Relaxed structures: CoNi5Cu10

In CoNi5Cu10, every Co atom was replaced by Ti or Pt. Each began in the structure of CoNi5Cu10, and the atoms and the lattice relaxed within its symmetry.

TiNi5Cu10 (Cmmm), relaxed in PBEsol (VASP):
{"group": "Cmmm", "cell": {"a": 7.105, "b": 9.962, "c": 5.09}, "sites": [["Cu", "2b", 0, 0.5, 0], ["Cu", "2d", 0, 0, 0.5], ["Cu", "16r", 0.2408, 0.373, 0.2534], ["Ni", "2c", 0, 0.5, 0.5], ["Ni", "4i", 0, 0.2413, 0], ["Ni", "4j", 0, 0.2435, 0.5], ["Ti", "2a", 0, 0, 0]]}

Ni5PtCu10 (Cmmm), relaxed in PBEsol (VASP):
{"group": "Cmmm", "cell": {"a": 7.053, "b": 10.128, "c": 5.052}, "sites": [["Cu", "2b", 0, 0.5, 0], ["Cu", "2d", 0, 0, 0.5], ["Cu", "16r", 0.2445, 0.3721, 0.2536], ["Ni", "2c", 0, 0.5, 0.5], ["Ni", "4i", 0, 0.2511, 0], ["Ni", "4j", 0, 0.2503, 0.5], ["Pt", "2a", 0, 0, 0]]}
